Relaxed structures: Nb

In pure Nb, a fraction x of the Nb atoms was replaced by Au. Every composition used one cell of 4 atoms, and the atoms and the lattice relaxed.

Nb (Im-3m), relaxed in PBE (VASP):
{"group": "Im-3m", "cell": {"a": 3.307}, "sites": [["Nb", "2a", 0, 0, 0]]}

Nb3Au (Fm-3m), relaxed in PBE (VASP):
{"group": "Fm-3m", "cell": {"a": 6.598}, "sites": [["Au", "4a", 0, 0, 0], ["Nb", "4b", 0, 0, 0.5], ["Nb", "8c", 0.25, 0.25, 0.25]]}

NbAu (Pm-3m), relaxed in PBE (VASP):
{"group": "Pm-3m", "cell": {"a": 3.312}, "sites": [["Au", "1a", 0, 0, 0], ["Nb", "1b", 0.5, 0.5, 0.5]]}

NbAu (Pm-3m), relaxed in PBEsol (GPAW):
{"group": "Pm-3m", "cell": {"a": 3.275}, "sites": [["Au", "1a", 0, 0, 0], ["Nb", "1b", 0.5, 0.5, 0.5]]}

Au (Im-3m), relaxed in PBE (VASP):
{"group": "Im-3m", "cell": {"a": 3.302}, "sites": [["Au", "2a", 0, 0, 0]]}
